Relaxed structures from a DFT study of AlP (F-43m)

They can include metastable forms, forms that only their symmetry keeps from distorting, and reference structures, such as a clean host or a free molecule. Many lattices were held, and may come from another functional.

The perfect crystal (AlP), relaxed in PBEsol with the lattice free:
{"group": "F-43m", "cell": {"a": 5.471}, "sites": [["Al", "4a", 0, 0, 0], ["P", "4d", 0.25, 0.25, 0.75]]}
